Relaxed structures: Al4SbAs3

A uniaxial stress strained Al4SbAs3 along [001]. Positive strain is tensile. The atoms and the rest of the lattice relaxed, so that the only stress is the imposed one.

Al4SbAs3 (P-43m), -3% uniaxial strain along [001], relaxed in PBE (GPAW):
{"group": "P-42m", "cell": {"a": 5.916, "c": 5.683}, "sites": [["Al", "4n", 0.2412, 0.2412, 0.2591], ["As", "1a", 0, 0, 0], ["As", "2f", 0, 0.5, 0.5], ["Sb", "1d", 0.5, 0.5, 0]]}

Al4SbAs3 (P-43m), -3% uniaxial strain along [001], relaxed in PBEsol+D3(BJ) (VASP):
{"group": "P-42m", "cell": {"a": 5.812, "c": 5.578}, "sites": [["Al", "4n", 0.2406, 0.2406, 0.2598], ["As", "1a", 0, 0, 0], ["As", "2f", 0, 0.5, 0.5], ["Sb", "1d", 0.5, 0.5, 0]]}

Al4SbAs3 (P-43m), -1.5% uniaxial strain along [001], relaxed in PBE (GPAW):
{"group": "P-42m", "cell": {"a": 5.886, "c": 5.771}, "sites": [["Al", "4n", 0.2412, 0.2412, 0.2589], ["As", "1a", 0, 0, 0], ["As", "2f", 0, 0.5, 0.5], ["Sb", "1d", 0.5, 0.5, 0]]}

Al4SbAs3 (P-43m), -1.5% uniaxial strain along [001], relaxed in PBEsol+D3(BJ) (VASP):
{"group": "P-42m", "cell": {"a": 5.781, "c": 5.664}, "sites": [["Al", "4n", 0.2406, 0.2406, 0.2597], ["As", "1a", 0, 0, 0], ["As", "2f", 0, 0.5, 0.5], ["Sb", "1d", 0.5, 0.5, 0]]}

Al4SbAs3 (P-43m), +1.5% uniaxial strain along [001], relaxed in PBE (GPAW):
{"group": "P-42m", "cell": {"a": 5.83, "c": 5.946}, "sites": [["Al", "4n", 0.2412, 0.2412, 0.2587], ["As", "1a", 0, 0, 0], ["As", "2f", 0, 0.5, 0.5], ["Sb", "1d", 0.5, 0.5, 0]]}

Al4SbAs3 (P-43m), +1.5% uniaxial strain along [001], relaxed in PBEsol+D3(BJ) (VASP):
{"group": "P-42m", "cell": {"a": 5.721, "c": 5.837}, "sites": [["Al", "4n", 0.2405, 0.2405, 0.2593], ["As", "1a", 0, 0, 0], ["As", "2f", 0, 0.5, 0.5], ["Sb", "1d", 0.5, 0.5, 0]]}

Al4SbAs3 (P-43m), +3% uniaxial strain along [001], relaxed in PBE (GPAW):
{"group": "P-42m", "cell": {"a": 5.804, "c": 6.034}, "sites": [["Al", "4n", 0.2412, 0.2412, 0.2586], ["As", "1a", 0, 0, 0], ["As", "2f", 0, 0.5, 0.5], ["Sb", "1d", 0.5, 0.5, 0]]}

Al4SbAs3 (P-43m), +3% uniaxial strain along [001], relaxed in PBEsol+D3(BJ) (VASP):
{"group": "P-42m", "cell": {"a": 5.693, "c": 5.923}, "sites": [["Al", "4n", 0.2405, 0.2405, 0.2592], ["As", "1a", 0, 0, 0], ["As", "2f", 0, 0.5, 0.5], ["Sb", "1d", 0.5, 0.5, 0]]}

Al4SbAs3 (P-43m), +3% uniaxial strain along [001], other dimensions held, relaxed in PBE (GPAW):
{"group": "P-42m", "cell": {"a": 5.859, "c": 6.034}, "sites": [["Al", "4n", 0.2414, 0.2414, 0.2585], ["As", "1a", 0, 0, 0], ["As", "2f", 0, 0.5, 0.5], ["Sb", "1d", 0.5, 0.5, 0]]}

Al4SbAs3 (P-43m), +3% uniaxial strain along [001], other dimensions held, relaxed in PBEsol+D3(BJ) (VASP):
{"group": "P-42m", "cell": {"a": 5.75, "c": 5.923}, "sites": [["Al", "4n", 0.2407, 0.2407, 0.2591], ["As", "1a", 0, 0, 0], ["As", "2f", 0, 0.5, 0.5], ["Sb", "1d", 0.5, 0.5, 0]]}
